Relaxed structures: SiO2

The crystal structure of SiO2 was changed from P6222 to P3221, P41212 or fluorite. The composition was held, and the atoms and the lattice relaxed within each structure's symmetry.

SiO2 (Fm-3m), unstable to distortion according to a learned potential, relaxed in r2SCAN (VASP):
{"group": "Fm-3m", "cell": {"a": 4.531}, "sites": [["O", "8c", 0.25, 0.25, 0.25], ["Si", "4a", 0, 0, 0]]}
